Relaxed structures: Ag9Cu3Sn4

In Ag9Cu3Sn4, one Sn atom in 8 (site 4 of 4) was replaced by Ge, Sb or Pb. All runs used one cell of 32 atoms, in which the atoms and the lattice relaxed.

Ag9Cu3Sn4 (Pm), relaxed in r2SCAN:
{"group": "Pm", "cell": {"a": 5.944, "b": 4.682, "c": 10.172, "beta": 90.18}, "sites": [["Ag", "1a", 0.25, 0, 0.9271], ["Ag", "1a", 0.4915, 0, 0.6549], ["Ag", "1a", 0.5041, 0, 0.1641], ["Ag", "1a", 0.7517, 0, 0.9179], ["Ag", "1a", 0.7566, 0, 0.4114], ["Ag", "1b", 0.0043, 0.5, 0.84], ["Ag", "1b", 0.2357, 0.5, 0.5696], ["Ag", "1b", 0.7462, 0.5, 0.5759], ["Ag", "1b", 0.7649, 0.5, 0.0909], ["Cu", "1a", 0.2352, 0, 0.4167], ["Cu", "1b", 0.0153, 0.5, 0.3294], ["Cu", "1b", 0.2475, 0.5, 0.088], ["Sn", "1a", 0.0004, 0, 0.6624], ["Sn", "1a", 0.0209, 0, 0.1764], ["Sn", "1b", 0.4799, 0.5, 0.3329], ["Sn", "1b", 0.4959, 0.5, 0.8425]]}

Ag9Cu3Sn4 (Pm), relaxed in PBEsol:
{"group": "Pm", "cell": {"a": 5.859, "b": 4.637, "c": 10.095, "beta": 90.38}, "sites": [["Ag", "1a", 0.0036, 0, 0.8398], ["Ag", "1a", 0.2381, 0, 0.57], ["Ag", "1a", 0.747, 0, 0.5756], ["Ag", "1a", 0.7654, 0, 0.0905], ["Ag", "1b", 0.2503, 0.5, 0.9266], ["Ag", "1b", 0.4932, 0.5, 0.6558], ["Ag", "1b", 0.5039, 0.5, 0.1639], ["Ag", "1b", 0.7512, 0.5, 0.9189], ["Ag", "1b", 0.7554, 0.5, 0.4117], ["Cu", "1a", 0.007, 0, 0.3332], ["Cu", "1a", 0.2486, 0, 0.0856], ["Cu", "1b", 0.2393, 0.5, 0.4175], ["Sn", "1a", 0.4801, 0, 0.3313], ["Sn", "1a", 0.4967, 0, 0.8392], ["Sn", "1b", 0.0007, 0.5, 0.6637], ["Sn", "1b", 0.0196, 0.5, 0.1767]]}

Ge substituting for Sn (site 4 of 4) in Ag9Cu3Sn4 (Pm), 1 in 8, relaxed in r2SCAN:
32
Lattice="-5.9158 -4.6677 -0.0124 5.9158 -4.6677 0.0124 0.0211 4.6677 10.1517" pbc="T T T"
Cu -1.544 -7.002 0.827
Ag 1.354 -7.002 0.898
Cu -1.44 -2.334 0.878
Ag 1.423 -2.334 0.905
Ag 2.93 -4.69 1.665
Ag -2.986 -4.645 1.653
Sn -0.124 -4.669 1.782
Sn -0.124 0.002 1.782
Cu -0.09 -7.002 3.335
Cu -0.058 -2.334 3.326
Sn -2.834 -2.334 3.385
Sn 3.081 -2.334 3.379
Cu -1.388 -4.671 4.23
Ag 1.453 -4.669 4.189
Cu -1.388 0.004 4.23
Ag 1.453 0.002 4.189
Ag -1.361 -2.334 5.774
Ag 4.525 -2.334 5.796
Ag -4.393 -2.334 5.868
Ag 1.54 -2.334 5.868
Sn 0.014 -4.67 6.729
Ag -2.886 -0.04 6.685
Sn 0.014 0.002 6.729
Ag 3.029 0.04 6.698
Ag -0.049 -2.334 8.501
Ag 0.012 2.334 8.517
Sn 3.001 -2.334 8.569
Ge -2.905 -2.334 8.673
Ag -4.406 -0.029 9.283
Ag 1.51 0.029 9.296
Ag -1.47 -0.023 9.389
Ag 4.445 0.023 9.402

Ge substituting for Sn (site 4 of 4) in Ag9Cu3Sn4 (Pm), 1 in 8, relaxed in PBEsol:
32
Lattice="-5.8306 -4.629 -0.0211 5.8306 -4.629 0.0211 0.036 4.629 10.0636" pbc="T T T"
Cu -1.516 -6.943 0.8
Ag 1.341 -6.943 0.891
Cu -1.424 -2.314 0.853
Ag 1.408 -2.314 0.895
Ag -2.935 -4.61 1.634
Ag 2.896 -4.648 1.655
Sn -0.107 -4.63 1.764
Sn -0.107 0.001 1.764
Sn -2.795 -2.314 3.336
Cu -0.017 -2.314 3.34
Sn 3.046 -2.314 3.339
Cu -0.02 -6.943 3.354
Cu -1.382 -4.63 4.197
Ag 1.446 -4.631 4.158
Cu -1.382 0.001 4.197
Ag 1.446 0.002 4.158
Ag -1.361 -2.314 5.739
Ag -4.321 -2.314 5.821
Ag 1.512 -2.314 5.809
Ag 4.459 -2.314 5.756
Ag -2.845 -0.029 6.629
Sn 0.022 -4.63 6.683
Sn 0.022 0.001 6.683
Ag 2.985 0.029 6.65
Ag -0.032 -2.314 8.432
Ag 0.026 2.314 8.449
Ge -2.863 -2.314 8.51
Sn 2.963 -2.314 8.467
Ag -4.331 -0.028 9.208
Ag 1.499 0.028 9.229
Ag -1.442 -0.024 9.299
Ag 4.388 0.024 9.321

Sb substituting for Sn (site 4 of 4) in Ag9Cu3Sn4 (Pm), 1 in 8, relaxed in r2SCAN:
32
Lattice="-5.9566 -4.6797 -0.0081 5.9566 -4.6797 0.0081 0.0137 4.6797 10.2111" pbc="T T T"
Cu -1.465 -7.02 0.909
Ag 1.414 -7.02 0.936
Cu -1.492 -2.34 0.902
Ag 1.376 -2.34 0.944
Ag -2.997 -4.683 1.683
Ag 2.959 -4.676 1.691
Sn -0.119 -4.684 1.808
Sn -0.119 0.005 1.808
Cu -0.103 -7.02 3.352
Sn -2.857 -2.34 3.399
Cu -0.094 -2.34 3.352
Sn 3.095 -2.34 3.401
Ag 1.457 -4.678 4.2
Ag 1.457 -0.001 4.2
Cu -1.392 -4.677 4.252
Cu -1.392 -0.003 4.252
Ag -4.445 -2.34 5.846
Ag -1.379 -2.34 5.798
Ag 4.566 -2.34 5.804
Ag 1.519 -2.34 5.872
Ag -2.913 0.01 6.658
Ag 3.043 -0.01 6.666
Sn 0.013 -4.683 6.758
Sn 0.013 0.003 6.758
Sb -2.936 -2.34 8.646
Ag 0.004 -2.34 8.57
Sn 3.01 -2.34 8.597
Ag -0.027 2.34 8.565
Ag -4.476 0.014 9.386
Ag 1.481 -0.014 9.394
Ag -1.468 0.024 9.483
Ag 4.488 -0.024 9.491

Sb substituting for Sn (site 4 of 4) in Ag9Cu3Sn4 (Pm), 1 in 8, relaxed in PBEsol:
32
Lattice="-5.8607 -4.642 -0.0161 5.8607 -4.642 0.0161 0.0274 4.642 10.1279" pbc="T T T"
Cu -1.44 -6.963 0.88
Ag 1.394 -6.963 0.924
Cu -1.466 -2.321 0.873
Ag 1.363 -2.321 0.927
Ag -2.945 -4.65 1.659
Ag 2.915 -4.634 1.675
Sn -0.105 -4.644 1.793
Sn -0.105 0.002 1.793
Sn -2.807 -2.321 3.344
Cu -0.039 -6.963 3.366
Cu -0.033 -2.321 3.372
Sn 3.047 -2.321 3.366
Cu -1.389 -4.64 4.219
Ag 1.444 -4.643 4.172
Cu -1.389 -0.002 4.219
Ag 1.444 0.001 4.172
Ag -4.363 -2.321 5.798
Ag -1.377 -2.321 5.758
Ag 1.49 -2.321 5.825
Ag 4.487 -2.321 5.771
Ag -2.87 0.014 6.613
Ag 2.991 -0.014 6.63
Sn 0.018 -4.645 6.719
Sn 0.018 0.003 6.719
Sb -2.888 -2.321 8.511
Ag 0.011 -2.321 8.507
Sn 2.969 -2.321 8.496
Ag -0.011 2.321 8.503
Ag -4.386 0.012 9.309
Ag 1.474 -0.012 9.326
Ag -1.438 0.018 9.394
Ag 4.422 -0.018 9.411

Pb substituting for Sn (site 4 of 4) in Ag9Cu3Sn4 (Pm), 1 in 8, relaxed in r2SCAN:
32
Lattice="-5.9608 -4.6874 -0.0197 5.9608 -4.6874 0.0197 0.0338 4.6874 10.2183" pbc="T T T"
Cu -1.504 -2.344 0.91
Ag 1.342 -2.344 0.947
Cu -1.395 -7.031 0.953
Ag 1.445 -7.031 0.953
Ag -3.002 -4.727 1.656
Ag 2.958 -4.648 1.675
Sn -0.121 -4.691 1.817
Sn -0.121 0.003 1.817
Cu -0.074 -7.031 3.37
Sn -2.857 -2.344 3.38
Cu -0.105 -2.344 3.355
Sn 3.113 -2.344 3.422
Ag 1.453 -4.674 4.202
Ag 1.453 -0.013 4.202
Cu -1.384 -4.692 4.252
Cu -1.384 0.004 4.252
Ag -4.444 -2.344 5.818
Ag -1.377 -2.344 5.782
Ag 4.588 -2.344 5.828
Ag 1.516 -2.344 5.882
Ag -2.91 0.029 6.628
Ag 3.05 -0.029 6.648
Sn 0.017 -4.685 6.791
Sn 0.017 -0.003 6.791
Pb -2.919 -2.344 8.579
Ag 0.038 -2.344 8.599
Sn 3.035 -2.344 8.61
Ag -0.012 2.344 8.572
Ag -4.463 0.022 9.39
Ag 1.498 -0.022 9.41
Ag -1.435 0.03 9.492
Ag 4.526 -0.03 9.512

Pb substituting for Sn (site 4 of 4) in Ag9Cu3Sn4 (Pm), 1 in 8, relaxed in PBEsol:
32
Lattice="-5.8729 -4.6474 -0.0261 5.8729 -4.6474 0.0261 0.0445 4.6474 10.1335" pbc="T T T"
Cu -1.388 -6.971 0.92
Ag 1.421 -6.971 0.94
Cu -1.481 -2.324 0.879
Ag 1.332 -2.324 0.939
Ag -2.952 -4.679 1.642
Ag 2.921 -4.616 1.668
Sn -0.106 -4.65 1.799
Sn -0.106 0.003 1.799
Sn -2.811 -2.324 3.337
Cu -0.032 -6.971 3.369
Cu -0.039 -2.324 3.37
Sn 3.06 -2.324 3.382
Cu -1.381 -4.651 4.218
Ag 1.442 -4.639 4.172
Cu -1.381 0.004 4.218
Ag 1.442 -0.008 4.172
Ag -1.366 -2.324 5.739
Ag -4.376 -2.324 5.771
Ag 1.495 -2.324 5.836
Ag 4.51 -2.324 5.786
Ag -2.869 0.026 6.582
Ag 3.004 -0.026 6.608
Sn 0.023 -4.646 6.746
Sn 0.023 -0.001 6.746
Pb -2.873 -2.324 8.48
Ag 0.047 -2.324 8.527
Sn 2.994 -2.324 8.503
Ag -0.001 2.324 8.504
Ag -4.383 0.023 9.313
Ag 1.49 -0.023 9.339
Ag -1.41 0.03 9.405
Ag 4.462 -0.03 9.431
